Crystal record: Ba2TaNO3 (Cmcm)

This crystal was derived from Sr2TaNO3 (Cmcm) by replacing Sr by Ba.

Structure relaxed by HSE06 in our DFT code. Relaxed separately: r2SCAN (our DFT code) and the machine-learned potential SevenNet-0.

Computing times, on virtual CPUs of a shared AMD EPYC server
Method | k-points | One run
HSE06 (our DFT code) | 5×5×5 | 54 s on 4 CPUs
r2SCAN (our DFT code) | 5×5×5 | 69 s on 1 CPU
SCAN (VASP) | 5×5×5 | not given
OFR2 (VASP) | 5×5×5 | not given
DD-r2SCANH (our DFT code) | 3×3×3 | 51 s on 2 CPUs
G0W0@r2SCAN (VASP) | 2×2×2 | not given
evGW0@PBEsol (VASP) | 2×2×2 | not given
SevenNet-0 | n/a | under 1 s on 1 CPU
One run is the wall time to compute the 14-atom cell from scratch, at fixed geometry with those k-points, plus any analysis of its bands, orbitals and charges, which differs between methods. One run of DD-r2SCANH (our DFT code) leaves out the run for its permittivity.

Property | Method and value
Band gap (eV) | HSE06 gives 1.99, r2SCAN gives 1.39
Formation energy (eV/atom) | HSE06 gives −2.563, r2SCAN gives −2.750, SevenNet-0 gives −2.522
Volume per atom (Å³) | HSE06 gives 16.19, r2SCAN gives 16.29, SevenNet-0 gives 16.76
Bulk modulus (GPa) | SevenNet-0 gives 88
Shear modulus (GPa) | SevenNet-0 gives 49
Debye temperature from elasticity (K) | SevenNet-0 gives 333

In HSE06 the gap is direct. The self-consistent evGW0@PBEsol in the program VASP gives a band gap of 2.07 eV. PBEsol in our DFT code disagrees on the bulk modulus, giving 120 GPa. The hybrid DD-r2SCANH in our DFT code disagrees on the band gap, giving 2.54 eV.

A sample of this composition has been made, with a cell that fits I4/mmm (Clarke et al., 2002).

At 0 K, HSE06 finds it unstable, with imaginary vibration at the zone centre (down to 73i cm⁻¹), though PBEsol in our DFT code finds no imaginary vibration at the zone centre.

The crystal is orthorhombic (Cmcm). Its primitive cell in POSCAR format:
Ba2TaNO3
1.0
0 6.6737 -2.9238
0 6.6737 2.9238
5.8095 0 0
N O Ba Ta
2 6 4 2
Direct
0.5 0.5 0
0.5 0.5 0.5
0 0 0
0 0 0.5
0.3875 0.913 0.25
0.6125 0.087 0.75
0.913 0.3875 0.75
0.087 0.6125 0.25
0.9067 0.383 0.25
0.0933 0.617 0.75
0.383 0.9067 0.75
0.617 0.0933 0.25
0.2693 0.7307 0.25
0.7307 0.2693 0.75